Relaxed structures: CdHgSSe

In CdHgSSe, every Hg atom was replaced by Mg, Zn or Pb. Each began in the structure of CdHgSSe, and the atoms and the lattice relaxed within its symmetry.

CdHgSSe (Pmm2), relaxed in LAK (VASP):
{"group": "Pmm2", "cell": {"a": 4.346, "b": 4.351, "c": 6.13}, "sites": [["Cd", "1d", 0.5, 0.5, 0.5123], ["Hg", "1a", 0, 0, 0.9896], ["S", "1b", 0, 0.5, 0.7446], ["Se", "1c", 0.5, 0, 0.2534]]}

CdHgSSe (Pmm2), relaxed in LDA (CP2K):
{"group": "Pmm2", "cell": {"a": 4.203, "b": 4.205, "c": 5.923}, "sites": [["Cd", "1d", 0.5, 0.5, 0.5116], ["Hg", "1a", 0, 0, 0.9877], ["S", "1b", 0, 0.5, 0.7484], ["Se", "1c", 0.5, 0, 0.2524]]}

CdMgSSe (Pmm2), relaxed in LAK (VASP):
{"group": "Pmm2", "cell": {"a": 4.203, "b": 4.233, "c": 5.932}, "sites": [["Cd", "1d", 0.5, 0.5, 0.4874], ["Mg", "1a", 0, 0, 0.0132], ["S", "1c", 0.5, 0, 0.2329], ["Se", "1b", 0, 0.5, 0.7666]]}

CdMgSSe (Pmm2), relaxed in LDA (CP2K):
{"group": "Pmm2", "cell": {"a": 4.16, "b": 4.16, "c": 5.78}, "sites": [["Cd", "1d", 0.5, 0.5, 0.4881], ["Mg", "1a", 0, 0, 0.0132], ["S", "1c", 0.5, 0, 0.2403], ["Se", "1b", 0, 0.5, 0.7584]]}

CdZnSSe (Pmm2), relaxed in LAK (VASP):
{"group": "Pmm2", "cell": {"a": 4.096, "b": 4.141, "c": 5.907}, "sites": [["Cd", "1d", 0.5, 0.5, 0.487], ["S", "1c", 0.5, 0, 0.2258], ["Se", "1b", 0, 0.5, 0.7767], ["Zn", "1a", 0, 0, 0.0106]]}

CdZnSSe (Pmm2), relaxed in LDA (CP2K):
{"group": "Pmm2", "cell": {"a": 3.97, "b": 4.022, "c": 5.741}, "sites": [["Cd", "1d", 0.5, 0.5, 0.4874], ["S", "1c", 0.5, 0, 0.2251], ["Se", "1b", 0, 0.5, 0.7761], ["Zn", "1a", 0, 0, 0.0114]]}

CdPbSSe (Pmm2), unstable to distortion according to a learned potential, relaxed in LAK (VASP):
{"group": "Pmm2", "cell": {"a": 4.413, "b": 4.631, "c": 6.585}, "sites": [["Cd", "1d", 0.5, 0.5, 0.509], ["Pb", "1a", 0, 0, 0.984], ["S", "1b", 0, 0.5, 0.7195], ["Se", "1c", 0.5, 0, 0.2875]]}

CdPbSSe (Pmm2), unstable to distortion according to a learned potential, relaxed in LDA (CP2K):
{"group": "Pmm2", "cell": {"a": 4.255, "b": 4.482, "c": 6.345}, "sites": [["Cd", "1d", 0.5, 0.5, 0.508], ["Pb", "1a", 0, 0, 0.9835], ["S", "1b", 0, 0.5, 0.7222], ["Se", "1c", 0.5, 0, 0.2863]]}

CdPbSSe (Pmm2), held on the lattice of CdHgSSe, relaxed in r2SCAN (our DFT code):
{"group": "Pmm2", "cell": {"a": 4.27, "b": 4.273, "c": 6.008}, "sites": [["Cd", "1d", 0.5, 0.5, 0.5146], ["Pb", "1a", 0, 0, 0.9864], ["S", "1b", 0, 0.5, 0.7118], ["Se", "1c", 0.5, 0, 0.2872]]}

CdPbSSe (Pmm2), held on the lattice of CdHgSSe, relaxed in PBEsol (our DFT code):
{"group": "Pmm2", "cell": {"a": 4.228, "b": 4.235, "c": 5.966}, "sites": [["Cd", "1d", 0.5, 0.5, 0.515], ["Pb", "1a", 0, 0, 0.9859], ["S", "1b", 0, 0.5, 0.7116], ["Se", "1c", 0.5, 0, 0.2875]]}

CdPbSSe (Pmm2), held on the lattice of CdHgSSe, relaxed in LAK (VASP):
{"group": "Pmm2", "cell": {"a": 4.346, "b": 4.351, "c": 6.13}, "sites": [["Cd", "1d", 0.5, 0.5, 0.5136], ["Pb", "1a", 0, 0, 0.9867], ["S", "1b", 0, 0.5, 0.7135], ["Se", "1c", 0.5, 0, 0.2862]]}

CdPbSSe (Pmm2), held on the lattice of CdHgSSe, relaxed in LDA (CP2K):
{"group": "Pmm2", "cell": {"a": 4.203, "b": 4.204, "c": 5.923}, "sites": [["Cd", "1d", 0.5, 0.5, 0.5142], ["Pb", "1a", 0, 0, 0.9864], ["S", "1b", 0, 0.5, 0.7158], ["Se", "1c", 0.5, 0, 0.2836]]}
